Relaxed structures: AgP2

Films of AgP2 with (001) faces were cut to different thicknesses. Each has the bulk's composition, and bare surfaces. The in-plane lattice was held at the bulk's, and all atoms relaxed.

The (001) surface of AgP2 (P21/c), 3.6 Å film, relaxed in PBEsol (VASP):
6
Lattice="6.1397 0 0 0 5.0193 0 0 0 15.8134" pbc="T T F"
P 3.52 3.404 6.85
P 1.683 4.43 6.956
Ag 3.664 0.996 7.602
Ag 5.51 4.024 8.211
P 1.352 0.589 8.857
P 5.654 1.615 8.963

The (001) surface of AgP2 (P21/c), 7.1 Å film, relaxed in PBEsol (VASP):
12
Lattice="6.1397 0 0 0 5.0193 0 0 0 19.3731" pbc="T T F"
P 3.102 3.419 6.704
P 2.571 0.364 7.236
Ag 5.336 3.196 7.572
P 0.835 4.728 8.364
Ag 3.243 2.049 8.981
P 5.737 1.302 9.238
P 1.884 3.812 10.135
Ag 4.378 4.559 10.392
P 0.647 2.219 11.009
Ag 2.285 0.686 11.801
P 5.05 2.874 12.137
P 4.52 0.909 12.669

The (001) surface of AgP2 (P21/c), 10.7 Å film, relaxed in PBEsol (VASP):
18
Lattice="6.1397 0 0 0 5.0193 0 0 0 22.9327" pbc="T T F"
P 3.108 3.192 6.682
P 2.545 0.139 7.19
Ag 5.363 3.015 7.535
P 0.861 4.496 8.414
Ag 3.262 1.798 8.861
P 5.772 1.141 9.259
P 2.052 3.574 10.078
Ag 4.217 4.879 10.739
P 0.795 1.999 10.93
P 5.274 3.02 12.002
Ag 1.851 0.14 12.194
P 4.016 1.445 12.855
P 0.296 3.879 13.674
Ag 2.806 3.221 14.071
P 5.207 0.524 14.519
Ag 0.705 2.004 15.398
P 3.523 4.88 15.743
P 2.96 1.827 16.251

The (001) surface of AgP2 (P21/c), 14.2 Å film, relaxed in PBEsol (VASP):
24
Lattice="6.1397 0 0 0 5.0193 0 0 0 26.4923" pbc="T T F"
P 3.105 3.306 6.701
P 2.56 0.258 7.21
Ag 5.358 3.138 7.551
P 0.864 4.618 8.414
Ag 3.269 1.912 8.893
P 5.776 1.261 9.267
P 2.045 3.699 10.085
Ag 4.242 4.937 10.719
P 0.808 2.118 10.93
P 5.3 3.12 12.047
Ag 1.884 0.285 12.164
P 4.09 1.463 12.865
P 0.425 3.972 13.627
Ag 2.631 2.794 14.328
P 5.356 0.611 14.445
P 3.708 4.628 15.562
Ag 0.273 2.427 15.774
P 2.47 1.19 16.407
P 4.879 3.771 17.225
Ag 1.247 4.422 17.6
P 3.652 2.108 18.079
Ag 5.297 0.629 18.942
P 1.955 2.767 19.282
P 1.411 0.797 19.792
